Crystal record: Pd3Te (I-4)

The starting structure is a calculated one from the Alexandria database (agm003296543).

Method
Our DFT code relaxed the cell in r2SCAN, with our DFT code's soft PAW datasets, plane waves to 500 eV, Gaussian smearing of 0.1 eV. That geometry also served for the hybrid HSE06 (our DFT code). A copy was also relaxed with PBEsol (our DFT code).

Computing times, on virtual CPUs of a shared AMD EPYC server
Method | k-points | One run
r2SCAN (our DFT code) | 7×7×7 | 3.2 min on 2 CPUs
r2SCAN (VASP) | 7×7×7 | not given
PBEsol (our DFT code) | 7×7×7 | 1.9 min on 2 CPUs
r2SCAN-L (VASP) | 7×7×7 | not given
r2SCAN+SOC (our DFT code) | 7×7×7 | 2.5 min on 12 CPUs
HSE03 (our DFT code) | 7×7×7 | 2.7 min on 16 CPUs
HSE06 (our DFT code) | 7×7×7 | 3.7 min on 16 CPUs
One run is the wall time to compute the 16-atom cell from scratch, at fixed geometry with those k-points, plus any analysis of its bands, orbitals and charges, which differs between methods.

HSE06 tends to make a metal's bands too wide and its moments too large, so a GGA is often nearer to measurement. The density of states is a broadened average over interpolated bands, and can be 20% or more from the value at the Fermi level itself.

Properties
Property | Method and value
Formation energy (eV/atom) | r2SCAN gives −0.248, PBEsol gives −0.239
Volume per atom (Å³) | r2SCAN gives 17.40, PBEsol gives 16.87
Bulk modulus (GPa) | PBEsol gives 152
Density of states within 0.4 eV of E_F (states/eV per atom) | r2SCAN gives 0.40, HSE06 gives 0.29, PBEsol gives 0.43
Shear modulus (GPa) | PBEsol gives 10
Debye temperature from elasticity (K) | PBEsol gives 126

It has no band gap in r2SCAN. It has none in HSE03 or HSE06 either.

Stability
At 0 K, PBEsol finds no imaginary vibration at the zone centre.

Structure
The crystal is tetragonal (I-4). Its primitive cell in extended XYZ format, in Å:
16
Lattice="-5.1705 5.1705 2.6038 5.1705 -5.1705 2.6038 5.1705 5.1705 -2.6038" pbc="T T T"
Pd 1.44 0.311 4.036
Pd -0.311 1.44 1.172
Pd 3.731 4.86 1.432
Pd 5.481 3.731 -1.432
Pd 6.323 0.748 -0.201
Pd 4.422 1.153 2.805
Pd -1.153 4.422 2.403
Pd 0.748 4.018 0.201
Pd 2.292 7.026 0.112
Pd 3.315 2.292 -0.112
Pd 2.878 -1.855 2.716
Pd 1.855 2.878 2.492
Te 2.289 0.416 1.447
Te -0.416 2.289 3.76
Te 2.881 4.755 -1.157
Te 5.586 2.881 1.157